Relaxed structures: CoCuO4

In CoCuO4, a fraction x of the Cu atoms was replaced by Li. Every composition used one cell of 12 atoms with 2 of these sites, and the atoms and the lattice relaxed.

CoLiO4 (Cmmm), spin-polarized, relaxed in PBEsol (VASP):
{"group": "Cmmm", "cell": {"a": 6.355, "b": 6.398, "c": 2.749}, "sites": [["Co", "2c", 0, 0.5, 0.5], ["Li", "2a", 0, 0, 0], ["O", "4h", 0.2294, 0, 0.5], ["O", "4i", 0, 0.3098, 0]]}
